Cubic Ni4In7Sn from first principles

Ni4In7Sn was derived from AuSn2 (R-3m) by replacing Au by Ni, then replacing 87.5% of the Sn by In in an ordered pattern.

Method
We optimised the atoms and lattice with plane-wave r2SCAN in our DFT code, keeping the symmetry. For comparison we relaxed it with the hybrid HSE06 (our DFT code), PBEsol (our DFT code) and the machine-learned potential MACE-MPA-0.

Computing times, on virtual CPUs of a shared AMD EPYC server
Method | k-points | One run
r2SCAN (our DFT code) | 5×5×5 | 42 s on 1 CPU
PBEsol (our DFT code) | 5×5×5 | 26 s on 1 CPU
SCAN (VASP) | 5×5×5 | not given
HSE06 (our DFT code) | 5×5×5 | 61 s on 6 CPUs
MACE-MPA-0 | n/a | under 1 s on 1 CPU
One run is the wall time to compute the 12-atom cell from scratch, at fixed geometry with those k-points, plus any analysis of its bands, orbitals and charges, which differs between methods.

The properties listed below are for a state with no moment on Ni. HSE06 tends to make a metal's bands too wide and its moments too large, so a GGA is often nearer to measurement. The density of states is a broadened average over interpolated bands, and can be 20% or more from the value at the Fermi level itself.

Properties
Formation energy (eV/atom): r2SCAN gives −0.186, HSE06 gives −0.208, PBEsol gives −0.170, MACE-MPA-0 gives −0.151
Volume per atom (Å³): r2SCAN gives 19.56, HSE06 gives 19.58, PBEsol gives 19.24, MACE-MPA-0 gives 20.25
Bulk modulus (GPa): HSE06 gives 89, PBEsol gives 93, MACE-MPA-0 gives 71
Density of states within 0.4 eV of E_F (states/eV per atom): r2SCAN gives 0.44, HSE06 gives 0.37, PBEsol gives 0.45
Shear modulus (GPa): HSE06 gives 37, PBEsol gives 38, MACE-MPA-0 gives 36
Debye temperature from elasticity (K): HSE06 gives 262, PBEsol gives 267, MACE-MPA-0 gives 260

It has no band gap in r2SCAN, and the states at the Fermi level are mainly In p and Ni d. It has none in HSE06 either.

Stability
At 0 K, r2SCAN finds no imaginary vibration at the zone centre.

Structure
The crystal is cubic, P-43m (No. 215), with a = 6.169 Å. Its sites are In 3d (0, 0, 1/2), 1b (1/2, 1/2, 1/2), 3c (0, 1/2, 1/2); Sn 1a (0, 0, 0); Ni 4e (0.247, 0.247, 0.247).